Relaxed structures: CdSn2ZnTe4

In CdSn2ZnTe4, every Cd atom was replaced by Be, Mg, Hg or Pb. Each began in the structure of CdSn2ZnTe4, and the atoms and the lattice relaxed within its symmetry.

CdSn2ZnTe4 (C2/m), relaxed in PBEsol (our DFT code):
{"group": "C2/m", "cell": {"a": 14.134, "b": 4.275, "c": 7.447, "beta": 100.27}, "sites": [["Cd", "2a", 0, 0, 0], ["Sn", "4i", 0.2451, 0.5, 0.2492], ["Te", "4i", 0.1121, 0, 0.3829], ["Te", "4i", 0.1175, 0.5, 0.8604], ["Zn", "2d", 0, 0.5, 0.5]]}

CdSn2ZnTe4 (C2/m), relaxed in HSE06 (our DFT code):
{"group": "C2/m", "cell": {"a": 14.292, "b": 4.354, "c": 7.528, "beta": 100.36}, "sites": [["Cd", "2a", 0, 0, 0], ["Sn", "4i", 0.2464, 0.5, 0.2505], ["Te", "4i", 0.1128, 0, 0.3817], ["Te", "4i", 0.1166, 0.5, 0.859], ["Zn", "2d", 0, 0.5, 0.5]]}

CdSn2ZnTe4 (C2/m), relaxed in LDA (SIESTA):
{"group": "C2/m", "cell": {"a": 14.07, "b": 4.264, "c": 7.416, "beta": 100.29}, "sites": [["Cd", "2a", 0, 0, 0], ["Sn", "4i", 0.2451, 0.5, 0.2485], ["Te", "4i", 0.112, 0, 0.3821], ["Te", "4i", 0.116, 0.5, 0.8601], ["Zn", "2d", 0, 0.5, 0.5]]}

BeSn2ZnTe4 (C2/m), unstable to distortion according to a learned potential, relaxed in r2SCAN (our DFT code):
{"group": "C2/m", "cell": {"a": 14.208, "b": 4.225, "c": 7.203, "beta": 100.16}, "sites": [["Be", "2a", 0, 0, 0], ["Sn", "4i", 0.2493, 0, 0.7502], ["Te", "4i", 0.1015, 0, 0.3437], ["Te", "4i", 0.1112, 0.5, 0.8807], ["Zn", "2d", 0, 0.5, 0.5]]}

MgSn2ZnTe4 (C2/m), relaxed in PBEsol (our DFT code):
{"group": "C2/m", "cell": {"a": 14.174, "b": 4.262, "c": 7.42, "beta": 99.92}, "sites": [["Mg", "2a", 0, 0, 0], ["Sn", "4i", 0.2449, 0.5, 0.249], ["Te", "4i", 0.1092, 0, 0.3775], ["Te", "4i", 0.1162, 0.5, 0.8659], ["Zn", "2d", 0, 0.5, 0.5]]}

MgSn2ZnTe4 (C2/m), relaxed in HSE06 (our DFT code):
{"group": "C2/m", "cell": {"a": 14.326, "b": 4.309, "c": 7.499, "beta": 99.6}, "sites": [["Mg", "2a", 0, 0, 0], ["Sn", "4i", 0.2461, 0.5, 0.2483], ["Te", "4i", 0.1084, 0, 0.3751], ["Te", "4i", 0.117, 0.5, 0.8704], ["Zn", "2d", 0, 0.5, 0.5]]}

HgSn2ZnTe4 (C2/m), relaxed in HSE06 (our DFT code):
{"group": "C2/m", "cell": {"a": 14.266, "b": 4.32, "c": 7.563, "beta": 100.91}, "sites": [["Hg", "2a", 0, 0, 0], ["Sn", "4i", 0.2474, 0.5, 0.2501], ["Te", "4i", 0.115, 0, 0.3875], ["Te", "4i", 0.1199, 0.5, 0.8548], ["Zn", "2d", 0, 0.5, 0.5]]}

PbSn2ZnTe4 (C2/m), unstable to distortion according to a learned potential, relaxed in PBEsol (our DFT code):
{"group": "C2/m", "cell": {"a": 14.449, "b": 4.337, "c": 7.607, "beta": 99.77}, "sites": [["Pb", "2a", 0, 0, 0], ["Sn", "4i", 0.2402, 0.5, 0.25], ["Te", "4i", 0.1111, 0, 0.3969], ["Te", "4i", 0.1283, 0.5, 0.8545], ["Zn", "2d", 0, 0.5, 0.5]]}

PbSn2ZnTe4 (C2/m), unstable to distortion according to a learned potential, relaxed in HSE06 (our DFT code):
{"group": "C2/m", "cell": {"a": 14.61, "b": 4.395, "c": 7.724, "beta": 99.53}, "sites": [["Pb", "2a", 0, 0, 0], ["Sn", "4i", 0.2441, 0.5, 0.2516], ["Te", "4i", 0.111, 0, 0.3955], ["Te", "4i", 0.1287, 0.5, 0.8582], ["Zn", "2d", 0, 0.5, 0.5]]}

PbSn2ZnTe4 (C2/m), unstable to distortion according to a learned potential, relaxed in LDA (SIESTA):
{"group": "C2/m", "cell": {"a": 14.389, "b": 4.337, "c": 7.579, "beta": 100.14}, "sites": [["Pb", "2a", 0, 0, 0], ["Sn", "4i", 0.2398, 0.5, 0.2494], ["Te", "4i", 0.1121, 0, 0.3967], ["Te", "4i", 0.1262, 0.5, 0.8506], ["Zn", "2d", 0, 0.5, 0.5]]}

PbSn2ZnTe4 (C2/m), held on the lattice of CdSn2ZnTe4, relaxed in r2SCAN (our DFT code):
{"group": "C2/m", "cell": {"a": 14.341, "b": 4.345, "c": 7.533, "beta": 100.4}, "sites": [["Pb", "2a", 0, 0, 0], ["Sn", "4i", 0.2411, 0.5, 0.2505], ["Te", "4i", 0.1134, 0, 0.3957], ["Te", "4i", 0.1264, 0.5, 0.851], ["Zn", "2d", 0, 0.5, 0.5]]}

PbSn2ZnTe4 (C2/m), held on the lattice of CdSn2ZnTe4, relaxed in PBEsol (our DFT code):
{"group": "C2/m", "cell": {"a": 14.136, "b": 4.275, "c": 7.447, "beta": 100.28}, "sites": [["Pb", "2a", 0, 0, 0], ["Sn", "4i", 0.238, 0.5, 0.2489], ["Te", "4i", 0.1122, 0, 0.3979], ["Te", "4i", 0.1273, 0.5, 0.8502], ["Zn", "2d", 0, 0.5, 0.5]]}

PbSn2ZnTe4 (C2/m), held on the lattice of CdSn2ZnTe4, relaxed in HSE06 (our DFT code):
{"group": "C2/m", "cell": {"a": 14.292, "b": 4.358, "c": 7.524, "beta": 100.39}, "sites": [["Pb", "2a", 0, 0, 0], ["Sn", "4i", 0.2416, 0.5, 0.2506], ["Te", "4i", 0.1135, 0, 0.3958], ["Te", "4i", 0.126, 0.5, 0.85], ["Zn", "2d", 0, 0.5, 0.5]]}
